Magnetic moments of Pb2CoTeO6 (P21/c)

The starting structure is Materials Project mp-1188923.

VASP relaxed the atoms and the lattice in PBE+U, with PBE PAW potentials (O, Co, Te, Pb_d), a 520 eV cutoff, Gaussian smearing of 0.05 eV, U = 3.32 eV on Co d and 5×4×3 k-points along the computed cell's own vectors. r2SCAN was run once at that geometry, with no U, from the same starting spins. The spins are collinear and spin–orbit coupling is left out, so no moment has an orbital part. An atom's moment is the part within a sphere round it, so the atoms' moments needn't add up to the cell's. In a test, such moments on V to Ni lay typically 0.2 to 0.4 μB from measured ordered moments. In a test, a search of spin orders like the one below ended with antiparallel spins for three in four known antiferromagnets, and with parallel ones for seven in eight ferromagnets.

Computing times, on virtual CPUs of a shared Intel Xeon server
Method | k-points | Work | Runs | Total CPU time
PBE+U (VASP) | 5×4×3 | 1 cell of 20 atoms, relaxed | 10 | 6.5 h
r2SCAN (VASP) | 5×4×3 | 1 cell of 20 atoms, fixed geometry | 1 | 1.9 h
A total includes any relaxation, mostly from another method's geometry, and further runs for band edges, spin states, other properties or references, whose cells and meshes can differ.

The PBE+U formation energy is against the pure elements, each relaxed by the same method but with no U on Co. It includes the fitted corrections of Wang et al. (2021) that the Materials Project uses: −0.687 eV for each O and −1.638 eV for each Co. In a test on known compounds, such values lay typically 0.05 eV per atom from measured enthalpies, and over 0.18 in one case of ten. It doesn't show whether the crystal is stable against other compounds.

Property | Method and value
Net spin moment of the 20-atom cell | PBE+U gives 0.00 μB, r2SCAN gives 0.01 μB
Formation energy | PBE+U gives −1.484 eV/atom
Volume | PBE+U gives 13.33 Å³ per atom

In PBE+U the state given has antiparallel spins that cancel, and a gap at the computed k-points. Its spins started with sizes of 4 μB on Co. The crystal was first relaxed from a start with parallel spins, and one other pattern of signs was then tried at that geometry. That lay 12 meV per atom of Co below the first state, so it was relaxed in its turn and is the one given. The first had parallel spins, with a net moment of 6.00 μB for this cell. An order that wasn't tried may lie lower. The relaxation kept the symmetry of the atoms and their starting spins. Any distortions of under 0.02 Å were then averaged out.

The crystal is monoclinic (P21/c). Its 20-atom cell in fractional coordinates:
a, b, c = 5.773, 5.727, 9.904 Å; α, β, γ = 90°, 125.47°, 90°
O 0.7967 0.4958 0.2399
O 0.7967 0.0042 0.7399
O 0.2033 0.5042 0.7601
O 0.2033 0.9958 0.2601
O 0.2731 0.22 0.5312
O 0.2731 0.28 0.0312
O 0.7269 0.78 0.4688
O 0.7269 0.72 0.9688
O 0.3142 0.738 0.5304
O 0.3142 0.762 0.0304
O 0.6858 0.262 0.4696
O 0.6858 0.238 0.9696
Co 0 0.5 0.5
Co 0 0 0
Te 0.5 0.5 0
Te 0.5 0 0.5
Pb 0.7437 0.0111 0.2489
Pb 0.7437 0.4889 0.7489
Pb 0.2563 0.9889 0.7511
Pb 0.2563 0.5111 0.2511

Spin moments in μB, in the same order of atoms:
PBE+U: 0.00 0.00 0.00 0.00 0.02 −0.02 0.02 −0.02 0.02 −0.02 0.02 −0.02 2.72 −2.72 −0.01 0.01 0.00 0.00 0.00 0.00
r2SCAN: −0.01 0.01 −0.01 0.01 −0.02 0.02 −0.02 0.02 −0.02 0.02 −0.02 0.02 −2.68 2.68 0.01 −0.02 0.00 0.00 0.00 0.00

The measured ordered moment of Co is 2.43 μB at 5 K (Ivanov et al., 2010; it includes the orbital moment), while PBE+U gives 2.72 μB.